Relaxed structures: MnCoSi

Superlattices of MnCoSi and MnNiSi were built with (010) interfaces. Each has n planes of Co and then n of Ni, and n was varied. Each stands free: its atoms and lattice relaxed, so the two kinds of layer share one in-plane lattice. The two pure crystals are given unstrained, in the same structure.

MnCoSi (Pnma), spin-polarized, relaxed in PBEsol:
{"group": "Pnma", "cell": {"a": 5.612, "b": 3.599, "c": 6.778}, "sites": [["Co", "4c", 0.1561, 0.25, 0.442], ["Mn", "4c", 0.0304, 0.25, 0.8164], ["Si", "4c", 0.2374, 0.75, 0.625]]}

Mn2CoNiSi2 (Pmc21), 1 + 1 superlattice, spin-polarized, relaxed in r2SCAN:
{"group": "Pmc2_1", "cell": {"a": 3.605, "b": 6.807, "c": 5.842}, "sites": [["Co", "2a", 0, 0.307, 0.1486], ["Mn", "2a", 0, 0.0759, 0.5274], ["Mn", "2b", 0.5, 0.429, 0.4755], ["Ni", "2b", 0.5, 0.1881, 0.8481], ["Si", "2a", 0, 0.3799, 0.7689], ["Si", "2b", 0.5, 0.1278, 0.2316]]}

Mn2CoNiSi2 (P21/c), 2 + 2 superlattice, spin-polarized, relaxed in r2SCAN:
{"group": "P2_1/c", "cell": {"a": 7.202, "b": 6.815, "c": 5.844, "beta": 90.04}, "sites": [["Co", "4e", 0.1252, 0.0586, 0.346], ["Mn", "4e", 0.1238, 0.6778, 0.4738], ["Mn", "4e", 0.3737, 0.1762, 0.025], ["Ni", "4e", 0.3733, 0.5616, 0.1478], ["Si", "4e", 0.125, 0.128, 0.7276], ["Si", "4e", 0.3764, 0.6237, 0.7652]]}

MnNiSi (Pnma), spin-polarized, relaxed in PBEsol:
{"group": "Pnma", "cell": {"a": 5.735, "b": 3.525, "c": 6.813}, "sites": [["Mn", "4c", 0.0324, 0.25, 0.8263], ["Ni", "4c", 0.144, 0.25, 0.4423], ["Si", "4c", 0.2435, 0.75, 0.6296]]}

MnNiSi (Pnma), spin-polarized, relaxed in r2SCAN:
{"group": "Pnma", "cell": {"a": 5.929, "b": 3.535, "c": 6.848}, "sites": [["Mn", "4c", 0.0291, 0.25, 0.8285], ["Ni", "4c", 0.1413, 0.25, 0.4399], ["Si", "4c", 0.2373, 0.75, 0.629]]}
